Relaxed structures: Nb2InC

The amount of Cd in Nb2InC was varied, by putting it in place of one In atom in cells of 32 and 16 atoms. In each cell the atoms and the lattice relaxed.

Nb2InC (P63/mmc), relaxed in r2SCAN (VASP):
{"group": "P6_3/mmc", "cell": {"a": 3.182, "c": 14.446}, "sites": [["C", "2a", 0, 0, 0], ["In", "2d", "1/3", "2/3", 0.75], ["Nb", "4f", "1/3", "2/3", 0.0823]]}

Cd substituting for In in Nb2InC (P63/mmc), 12.5% Cd, relaxed in r2SCAN (VASP):
{"group": "P-6m2", "cell": {"a": 6.369, "c": 14.429}, "sites": [["C", "2i", "2/3", "1/3", 0.2497], ["C", "6n", 0.1669, 0.3338, 0.2501], ["Cd", "1a", 0, 0, 0], ["In", "1d", "1/3", "2/3", 0.5], ["In", "3j", 0.5003, 0.0006, 0], ["In", "3k", 0.3329, 0.1665, 0.5], ["Nb", "2g", 0, 0, 0.3323], ["Nb", "2h", "1/3", "2/3", 0.168], ["Nb", "6n", 0.333, 0.1665, 0.1686], ["Nb", "6n", 0.5001, 0.0001, 0.3325]]}

Cd substituting for In in Nb2InC (P63/mmc), 12.5% Cd, relaxed in PBEsol (VASP):
{"group": "P-6m2", "cell": {"a": 6.323, "c": 14.31}, "sites": [["C", "2i", "2/3", "1/3", 0.2497], ["C", "6n", 0.1669, 0.3337, 0.2501], ["Cd", "1a", 0, 0, 0], ["In", "1d", "1/3", "2/3", 0.5], ["In", "3j", 0.5002, 0.0003, 0], ["In", "3k", 0.3329, 0.1665, 0.5], ["Nb", "2g", 0, 0, 0.3324], ["Nb", "2h", "1/3", "2/3", 0.168], ["Nb", "6n", 0.3331, 0.1665, 0.1685], ["Nb", "6n", 0.5, 0.0001, 0.3325]]}

Cd substituting for In in Nb2InC (P63/mmc), 25% Cd, relaxed in r2SCAN (VASP):
16
Lattice="3.1781 0 0 -1.589 2.7523 0 0 0 28.9363" pbc="T T T"
C 0 0 0.003
Nb 0 1.835 1.158
Cd 1.589 0.917 3.617
Nb 0 1.835 6.076
C 0 0 7.231
Nb 1.589 0.917 8.435
In 0 1.835 10.865
Nb 1.589 0.917 13.278
C 0 0 14.474
Nb 0 1.835 15.67
In 1.589 0.917 18.085
Nb 0 1.835 20.501
C 0 0 21.696
Nb 1.589 0.917 22.892
In 0 1.835 25.306
Nb 1.589 0.917 27.735

Cd substituting for In in Nb2InC (P63/mmc), 25% Cd, relaxed in PBEsol (VASP):
16
Lattice="3.1569 0 0 -1.5785 2.734 0 0 0 28.6622" pbc="T T T"
C 0 0 0.008
Nb 0 1.823 1.156
Cd 1.578 0.911 3.583
Nb 0 1.823 6.009
C 0 0 7.158
Nb 1.578 0.911 8.35
In 0 1.823 10.757
Nb 1.578 0.911 13.15
C 0 0 14.335
Nb 0 1.823 15.519
In 1.578 0.911 17.914
Nb 0 1.823 20.309
C 0 0 21.493
Nb 1.578 0.911 22.678
In 0 1.823 25.071
Nb 1.578 0.911 27.478
